Relaxed structures: Nb3MoRu2

Films of Nb3MoRu2 were cut with (010) or (100) faces. Each has the bulk's composition, and bare surfaces. Indices refer to the conventional cell of the ordered crystal (Cmmm). On the cubic axes of the simpler crystal in which Mo and Ru aren't told apart, (010) is of the type {110} and (100) is of the type {110}. The in-plane lattice was held at the bulk's, and all atoms relaxed.

Nb3MoRu2 (Cmmm), relaxed in PBEsol:
{"group": "Cmmm", "cell": {"a": 4.445, "b": 13.376, "c": 3.171}, "sites": [["Mo", "2c", 0, 0.5, 0.5], ["Nb", "2a", 0, 0, 0], ["Nb", "4i", 0, 0.336, 0], ["Ru", "4j", 0, 0.1695, 0.5]]}

The (010) surface of Nb3MoRu2 (Cmmm), 13.4 Å film, relaxed in r2SCAN:
12
Lattice="3.1867 0 0 0 4.4805 0 0 0 24.2235" pbc="T T F"
Nb 0 0 6.471
Ru 1.593 2.24 6.664
Mo 1.593 0 8.749
Nb 0 2.24 8.713
Nb 0 0 10.968
Ru 1.593 2.24 11.021
Ru 1.593 0 13.202
Nb 0 2.24 13.256
Nb 0 0 15.51
Mo 1.593 2.24 15.474
Ru 1.593 0 17.56
Nb 0 2.24 17.753

The (010) surface of Nb3MoRu2 (Cmmm), 13.4 Å film, relaxed in PBEsol:
12
Lattice="3.1708 0 0 0 4.445 0 0 0 24.2235" pbc="T T F"
Nb 0 0 6.523
Ru 1.585 2.222 6.696
Nb 0 2.222 8.744
Mo 1.585 0 8.773
Nb 0 0 10.976
Ru 1.585 2.222 11.032
Ru 1.585 0 13.192
Nb 0 2.222 13.247
Nb 0 0 15.479
Mo 1.585 2.222 15.451
Ru 1.585 0 17.528
Nb 0 2.222 17.7

The (100) surface of Nb3MoRu2 (Cmmm), 8.9 Å film, relaxed in r2SCAN:
24
Lattice="3.1867 0 0 0 13.4792 0 0 0 19.6674" pbc="T T F"
Nb 0 2.245 6.424
Nb 0 11.234 6.424
Mo 1.593 0 6.527
Nb 0 6.74 6.452
Ru 1.593 4.512 6.68
Ru 1.593 8.968 6.68
Nb 0 0 8.652
Ru 1.593 2.263 8.665
Nb 0 4.515 8.703
Nb 0 8.965 8.703
Ru 1.593 11.216 8.665
Mo 1.593 6.74 8.752
Mo 1.593 0 10.916
Nb 0 2.225 10.965
Ru 1.593 4.476 11.003
Nb 0 6.74 11.016
Ru 1.593 9.003 11.003
Nb 0 11.254 10.965
Ru 1.593 2.228 12.987
Ru 1.593 11.251 12.987
Mo 1.593 6.74 13.14
Nb 0 0 13.215
Nb 0 4.494 13.244
Nb 0 8.985 13.244

The (100) surface of Nb3MoRu2 (Cmmm), 8.9 Å film, relaxed in PBEsol:
24
Lattice="3.1708 0 0 0 13.3761 0 0 0 19.6674" pbc="T T F"
Mo 1.585 0 6.536
Nb 0 2.23 6.46
Nb 0 6.688 6.499
Nb 0 11.146 6.46
Ru 1.585 4.477 6.696
Ru 1.585 8.899 6.696
Nb 0 0 8.66
Ru 1.585 2.246 8.666
Nb 0 4.48 8.723
Nb 0 8.896 8.723
Ru 1.585 11.13 8.666
Mo 1.585 6.688 8.765
Mo 1.585 0 10.902
Nb 0 2.208 10.945
Nb 0 11.168 10.945
Ru 1.585 4.442 11.001
Nb 0 6.688 11.008
Ru 1.585 8.934 11.001
Ru 1.585 2.211 12.972
Ru 1.585 11.165 12.972
Mo 1.585 6.688 13.131
Nb 0 0 13.168
Nb 0 4.458 13.207
Nb 0 8.918 13.207
